SnGeTi2O8 (P3)

SnGeTi2O8 was modelled from GeSiO4 (P63; itself made from SiO2 by substitution) by rearranging the Si and Ge atoms into a pattern of space group P312, then replacing Si by Ti, then replacing 50% of the Ge by Sn in an ordered pattern.

We optimised the atoms and lattice with plane-wave r2SCAN in VASP, keeping the symmetry. We then ran G0W0@PBE (VASP) on the result. For comparison we relaxed it with PBEsol (VASP).

Computing times, on virtual CPUs of a shared Intel Xeon server
Method | k-points | One run
r2SCAN (VASP) | 5×5×3 | not given
r2SCAN (GPAW) | 5×5×3 | 9.5 min on 8 CPUs
PBEsol (VASP) | 5×5×3 | not given
B3LYP (VASP) | 3×3×2 | not given
G0W0@PBE (VASP) | 2×2×1 | not given
One run is the wall time to compute the 12-atom cell from scratch, at fixed geometry with those k-points, plus any analysis of its bands, orbitals and charges, which differs between methods.

A machine-learned potential finds that this structure, once disturbed, distorts and gains at least 10 meV per atom. The G0W0@PBE gap is rough, as its k-mesh is coarse.

data_SnGeTi2O8
_symmetry_space_group_name_H-M 'P3'
_symmetry_Int_Tables_number 143
_cell_length_a 5.7
_cell_length_b 5.7
_cell_length_c 9.701
_cell_angle_alpha 90
_cell_angle_beta 90
_cell_angle_gamma 120
loop_
_atom_site_label
_atom_site_fract_x
_atom_site_fract_y
_atom_site_fract_z
O1 0.3405 0.1141 0.9985
O2 0.3201 0.2681 0.5013
O3 0 0 0.7527
O4 0.6667 0.3333 0.2358
Ti1 0 0 0.9386
Sn1 0.6667 0.3333 0.4329
Ti2 0 0 0.5655
Ge1 0.6667 0.3333 0.0581

Method | Band gap (eV) | Formation energy (eV/atom) | Volume per atom (Å³)
r2SCAN | 4.28 | −2.394 | 22.75
G0W0@PBE | 5.99 | n/a | n/a
PBEsol | 3.63 | −2.266 | 23.00

In r2SCAN the gap is nearly direct; the valence edge is mainly O p. Local-orbital LDA+U in the program SIESTA disagrees on the volume per atom, giving 20.77 Å³. mBJ in the program VASP has no result, as it failed a test of convergence. TASK in the program GPAW has no result, as it didn't converge within the allowed steps.

At 0 K, the machine-learned potential SevenNet-0 finds it unstable, with imaginary vibration at the zone centre (down to 69i cm⁻¹).